Computed properties of TaNb3B2C2 (Cm)

TaNb3B2C2 was built from NbB (Cmcm) by replacing 25% of the Nb by Ti in an ordered pattern, then replacing Ti by Ta, then replacing 50% of the B by C in an ordered pattern.

The geometry is from r2SCAN (our DFT code, 500 eV cutoff) under symmetry constraints. Values from the hybrid HSE06 (our DFT code), the machine-learned potential PET-OMat-S and N12 (VASP) follow a separate relaxation.

Computing times, on virtual CPUs of a shared AMD EPYC server
Method | k-points | One run
r2SCAN (our DFT code) | 8×8×8 | 91 s on 1 CPU
N12 (VASP) | 8×8×8 | not given
SCAN (VASP) | 8×8×8 | not given
HSE06 (our DFT code) | 7×7×7 | 64 s on 4 CPUs
PET-OMat-S | n/a | under 1 s on 1 CPU
One run is the wall time to compute the 8-atom cell from scratch, at fixed geometry with those k-points, plus any analysis of its bands, orbitals and charges, which differs between methods.

A machine-learned potential finds that this structure, once disturbed, distorts and gains at least 39 meV per atom. The formation energy's elemental references include diamond-cubic C. HSE06 tends to make a metal's bands too wide and its moments too large, so a GGA is often nearer to measurement. N12 is a nonseparable gradient functional of the Minnesota family, fitted to molecules and solids. The density of states is a broadened average over interpolated bands, and can be 20% or more from the value at the Fermi level itself.

{"space_group": "Cm (No. 8)", "abc_angstrom": [6.567, 6.205, 4.589], "angles": [90, 110.97, 90], "sites": [["C", "2a", 0.6553, 0, 0.1179], ["C", "2a", 0.1535, 0, 0.115], ["B", "4b", 0.0957, 0.2497, 0.8837], ["Ta", "2a", 0.8035, 0, 0.7136], ["Nb", "2a", 0.3032, 0, 0.7131], ["Nb", "4b", 0.4465, 0.2498, 0.2865]]}

At 0 K, r2SCAN finds no imaginary vibration at the zone centre, though PBEsol in our DFT code finds it unstable against strain.

Formation energy (eV/atom): r2SCAN gives −0.384, HSE06 gives −0.432, PET-OMat-S gives −0.306, N12 gives −0.464
Volume per atom (Å³): r2SCAN gives 10.91, HSE06 gives 10.76, PET-OMat-S gives 11.08, N12 gives 10.73
Density of states within 0.4 eV of E_F (states/eV per atom): r2SCAN gives 0.35, HSE06 gives 0.30, N12 gives 0.38

It has no band gap in r2SCAN, and the states at the Fermi level are mainly Nb d. It has none in HSE06 either.